Relaxed structures: MgZn2O3

The Mg and Zn atoms of MgZn2O3 were arranged in different patterns on the sites that they share. All patterns used one cell of 12 atoms with 6 of these sites, and the atoms and the lattice relaxed.

MgZn2O3 (P3m1), P3m1 order with 33% unlike pairs, relaxed in PBE:
{"group": "P3m1", "cell": {"a": 3.291, "c": 15.708}, "sites": [["Mg", "1b", "1/3", "2/3", 0.0013], ["Mg", "1b", "1/3", "2/3", 0.6692], ["O", "1b", "1/3", "2/3", 0.2051], ["O", "1b", "1/3", "2/3", 0.5416], ["O", "1b", "1/3", "2/3", 0.8738], ["O", "1c", "2/3", "1/3", 0.0377], ["O", "1c", "2/3", "1/3", 0.3728], ["O", "1c", "2/3", "1/3", 0.7055], ["Zn", "1b", "1/3", "2/3", 0.3333], ["Zn", "1c", "2/3", "1/3", 0.1653], ["Zn", "1c", "2/3", "1/3", 0.5009], ["Zn", "1c", "2/3", "1/3", 0.8329]]}

MgZn2O3 (P3m1), P3m1 order with 17% unlike pairs, relaxed in PBE:
{"group": "P3m1", "cell": {"a": 3.29, "c": 15.726}, "sites": [["Mg", "1b", "1/3", "2/3", 0.0015], ["Mg", "1c", "2/3", "1/3", 0.836], ["O", "1b", "1/3", "2/3", 0.2047], ["O", "1b", "1/3", "2/3", 0.54], ["O", "1b", "1/3", "2/3", 0.8745], ["O", "1c", "2/3", "1/3", 0.0375], ["O", "1c", "2/3", "1/3", 0.3724], ["O", "1c", "2/3", "1/3", 0.7086], ["Zn", "1b", "1/3", "2/3", 0.3328], ["Zn", "1b", "1/3", "2/3", 0.6679], ["Zn", "1c", "2/3", "1/3", 0.165], ["Zn", "1c", "2/3", "1/3", 0.5005]]}
